CaZnO2 (R-3m)

This crystal was modelled from MgZnO2 (I41/amd; itself made from MgO by substitution) by replacing Mg by Ca, then relaxing it anew from a structure of space group R-3m.

How was it computed?
The geometry is from PBEsol (Quantum ESPRESSO, 45 Ry cutoff) under symmetry constraints. Single-point runs followed with G0W0@PBEsol (VASP). Values from the machine-learned potential MACE-MPA-0 and LAK (VASP) follow a separate relaxation.

Computing times, on virtual CPUs of a shared server
Method | k-points | One run
PBEsol (Quantum ESPRESSO) | 11×11×11 | 1.7 min on 1 CPU
LAK (VASP) | 11×11×11 | not given
HSE06@PBE (GPAW) | 6×6×6 | not given
G0W0@PBEsol (VASP) | 5×5×5 | not given
MACE-MPA-0 | n/a | under 1 s on 1 CPU
One run is the wall time to compute the 4-atom cell from scratch, at fixed geometry with those k-points, plus any analysis of its bands, orbitals and charges, which differs between methods.

The G0W0@PBEsol gap is rough, as its k-mesh is coarse.

Where are the atoms?
{"space_group": "R-3m (No. 166, hexagonal axes)", "abc_angstrom": [3.224, 3.224, 15.216], "angles": [90, 90, 120], "sites": [["O", "6c", 0, 0, 0.2431], ["Ca", "3a", 0, 0, 0], ["Zn", "3b", 0, 0, 0.5]]}

Ca has 6 O at 2.31 Å; Zn has 6 O at 2.19 Å.

What does the calculation predict?
Property | PBEsol | G0W0@PBEsol | MACE-MPA-0 | LAK
Band gap (eV) | 2.76 | 4.46 | n/a | 3.41
Formation energy (eV/atom) | −2.178 | n/a | −2.226 | −2.402
Volume per atom (Å³) | 11.42 | n/a | 12.03 | 11.97
Bulk modulus (GPa) | 145 | n/a | 134 | n/a
Harmonic-mean electron mass (m_e) | 0.308 | n/a | n/a | 0.330
Harmonic-mean hole mass (m_e) | 0.84 | n/a | n/a | 0.93

In PBEsol the gap is indirect; the valence edge is mainly O p; the conduction edge is mainly Ca s, O s and Zn s.

What is known of its stability?
At 0 K, PBEsol finds no imaginary vibration at the zone centre. In PBEsol another structure, of space group I41/amd, lies 17 meV/atom lower.